Relaxed structures: Y2Si2O7

A uniaxial stress strained Y2Si2O7 along [001]. Positive strain is tensile. The atoms and the rest of the lattice relaxed, so that the only stress is the imposed one.

Y2Si2O7 (C2/m), -0.8% uniaxial strain along [001], relaxed in PBE (VASP):
{"group": "C2/m", "cell": {"a": 6.927, "b": 9.094, "c": 4.743, "beta": 101.94}, "sites": [["O", "2c", 0, 0, 0.5], ["O", "4i", 0.1192, 0.5, 0.2857], ["O", "8j", 0.2343, 0.1491, 0.2197], ["Si", "4i", 0.2173, 0, 0.4105], ["Y", "4g", 0, 0.3076, 0]]}

Y2Si2O7 (C2/m), +0.8% uniaxial strain along [001], relaxed in PBE (VASP):
{"group": "C2/m", "cell": {"a": 6.902, "b": 9.034, "c": 4.82, "beta": 102.01}, "sites": [["O", "2c", 0, 0, 0.5], ["O", "4i", 0.1192, 0.5, 0.287], ["O", "8j", 0.2349, 0.1494, 0.221], ["Si", "4i", 0.2181, 0, 0.4116], ["Y", "4g", 0, 0.3075, 0]]}

Y2Si2O7 (C2/m), +1.6% uniaxial strain along [001], relaxed in PBE (VASP):
{"group": "C2/m", "cell": {"a": 6.889, "b": 9.005, "c": 4.858, "beta": 102.05}, "sites": [["O", "2c", 0, 0, 0.5], ["O", "4i", 0.1191, 0.5, 0.2876], ["O", "8j", 0.2352, 0.1496, 0.2216], ["Si", "4i", 0.2185, 0, 0.4121], ["Y", "4g", 0, 0.3075, 0]]}

Y2Si2O7 (C2/m), +1.6% uniaxial strain along [001], other dimensions held, relaxed in PBE (VASP):
{"group": "C2/m", "cell": {"a": 6.919, "b": 9.063, "c": 4.858, "beta": 102.16}, "sites": [["O", "2c", 0, 0, 0.5], ["O", "4i", 0.1197, 0.5, 0.2884], ["O", "8j", 0.2341, 0.1489, 0.2204], ["Si", "4i", 0.2175, 0, 0.411], ["Y", "4g", 0, 0.3082, 0]]}
